Relaxed structures: TaNb2CN2

In TaNb2CN2 at 8 GPa, every Ta atom was replaced by V or Ru. Each began in the structure of TaNb2CN2, and the atoms and the lattice relaxed at 8 GPa within its symmetry.

VNb2CN2 (C2/m), at 8 GPa, relaxed in PBE (Quantum ESPRESSO):
{"group": "C2/m", "cell": {"a": 16.027, "b": 3.026, "c": 5.26, "beta": 109.06}, "sites": [["C", "4i", 0.247, 0.5, 0.2382], ["N", "4i", 0.0865, 0, 0.2417], ["N", "4i", 0.0873, 0.5, 0.7676], ["Nb", "2b", 0, 0.5, 0], ["Nb", "2c", 0, 0, 0.5], ["Nb", "4i", 0.1675, 0.5, 0.5104], ["V", "4i", 0.1776, 0, 0.0063]]}

RuNb2CN2 (C2/m), at 8 GPa, relaxed in PBE (Quantum ESPRESSO):
{"group": "C2/m", "cell": {"a": 16.467, "b": 3.131, "c": 5.276, "beta": 103.07}, "sites": [["C", "4i", 0.229, 0, 0.7504], ["N", "4i", 0.0711, 0.5, 0.7205], ["N", "4i", 0.0834, 0, 0.2203], ["Nb", "2b", 0, 0.5, 0], ["Nb", "2c", 0, 0, 0.5], ["Nb", "4i", 0.1542, 0.5, 0.487], ["Ru", "4i", 0.202, 0, 0.1171]]}
